Relaxed structures: VPd5Te

A uniaxial stress strained VPd5Te along [001]. Positive strain is tensile. Indices refer to the conventional cell of the ordered crystal (P4/mmm). The atoms and the rest of the lattice relaxed, so that the only stress is the imposed one.

VPd5Te (P4/mmm), spin-polarized, relaxed in PBEsol (VASP):
{"group": "P4/mmm", "cell": {"a": 3.88, "c": 7.623}, "sites": [["Pd", "1c", 0.5, 0.5, 0], ["Pd", "4i", 0, 0.5, 0.2497], ["Te", "1d", 0.5, 0.5, 0.5], ["V", "1a", 0, 0, 0]]}

VPd5Te (P4/mmm), -1.5% uniaxial strain along [001], spin-polarized, relaxed in PBEsol (VASP):
{"group": "P4/mmm", "cell": {"a": 3.904, "c": 7.509}, "sites": [["Pd", "1c", 0.5, 0.5, 0], ["Pd", "4i", 0, 0.5, 0.2507], ["Te", "1d", 0.5, 0.5, 0.5], ["V", "1a", 0, 0, 0]]}

VPd5Te (P4/mmm), -0.75% uniaxial strain along [001], spin-polarized, relaxed in PBEsol (VASP):
{"group": "P4/mmm", "cell": {"a": 3.892, "c": 7.566}, "sites": [["Pd", "1c", 0.5, 0.5, 0], ["Pd", "4i", 0, 0.5, 0.2502], ["Te", "1d", 0.5, 0.5, 0.5], ["V", "1a", 0, 0, 0]]}

VPd5Te (P4/mmm), +0.75% uniaxial strain along [001], spin-polarized, relaxed in PBEsol (VASP):
{"group": "P4/mmm", "cell": {"a": 3.869, "c": 7.681}, "sites": [["Pd", "1c", 0.5, 0.5, 0], ["Pd", "4i", 0, 0.5, 0.2491], ["Te", "1d", 0.5, 0.5, 0.5], ["V", "1a", 0, 0, 0]]}

VPd5Te (P4/mmm), +1.5% uniaxial strain along [001], spin-polarized, relaxed in PBEsol (VASP):
{"group": "P4/mmm", "cell": {"a": 3.858, "c": 7.738}, "sites": [["Pd", "1c", 0.5, 0.5, 0], ["Pd", "4i", 0, 0.5, 0.2486], ["Te", "1d", 0.5, 0.5, 0.5], ["V", "1a", 0, 0, 0]]}

VPd5Te (P4/mmm), +1.5% uniaxial strain along [001], other dimensions held, spin-polarized, relaxed in PBEsol (VASP):
{"group": "P4/mmm", "cell": {"a": 3.88, "c": 7.738}, "sites": [["Pd", "1c", 0.5, 0.5, 0], ["Pd", "4i", 0, 0.5, 0.248], ["Te", "1d", 0.5, 0.5, 0.5], ["V", "1a", 0, 0, 0]]}
